Crystal record: Mn3Al3SiGe2 (Fmm2)

Mn3Al3SiGe2 was built from MnAlSi (I4mm) by replacing 66.7% of the Si by Ge in an ordered pattern.

How was it computed?
The geometry is from r2SCAN (VASP, 500 eV cutoff) under symmetry constraints. Single-point runs followed with the hybrid HSE06 (VASP). Values from PBEsol (VASP) follow a separate relaxation.

Computing times, on virtual CPUs of a shared Intel Xeon server
Method | k-points | One run
r2SCAN (VASP) | 7×7×7 | not given
r2SCAN (GPAW) | 7×7×7 | 15 min on 2 CPUs
PBEsol (VASP) | 7×7×7 | not given
TM (VASP) | 7×7×7 | not given
SCAN (GPAW) | 7×7×7 | 15 min on 2 CPUs
HSE06 (VASP) | 4×4×4 | not given
One run is the wall time to compute the 9-atom cell from scratch, at fixed geometry with those k-points, plus any analysis of its bands, orbitals and charges, which differs between methods.

The properties listed below are for a state with no moment on Mn. The formation energy's elemental references include antiferromagnetic fcc Mn.

What does the calculation predict?
Property | r2SCAN | HSE06 | PBEsol
Band gap (eV) | 0.75 | 1.91 | 0.36
Formation energy (eV/atom) | −0.132 | n/a | −0.325
Volume per atom (Å³) | 12.46 | n/a | 12.47
Bulk modulus (GPa) | 175 | n/a | 170
Harmonic-mean electron mass (m_e) | 1.020 | n/a | n/a

In r2SCAN the gap is indirect; the valence edge is mainly Mn d; the conduction edge is mainly Mn d. RPA@r2SCAN in the program VASP has no result, as it didn't converge within the allowed steps.

What is known of its stability?
At 0 K, PBEsol finds no imaginary vibration at the zone centre. Its r2SCAN energy of mixing from MnAlSi and MnAlGe in the I4mm structure is +8 meV/atom.

Where are the atoms?
data_Mn3Al3SiGe2
_symmetry_space_group_name_H-M 'Fmm2'
_symmetry_Int_Tables_number 42
_cell_length_a 4.333
_cell_length_b 13
_cell_length_c 7.961
_cell_angle_alpha 90
_cell_angle_beta 90
_cell_angle_gamma 90
loop_
_atom_site_label
_atom_site_fract_x
_atom_site_fract_y
_atom_site_fract_z
Al1 0 0 0.6726
Al2 0 0.1642 0.1718
Ge1 0 0.3334 0.353
Si1 0 0 0.3598
Mn1 0 0 0.0041
Mn2 0 0.3348 0.0043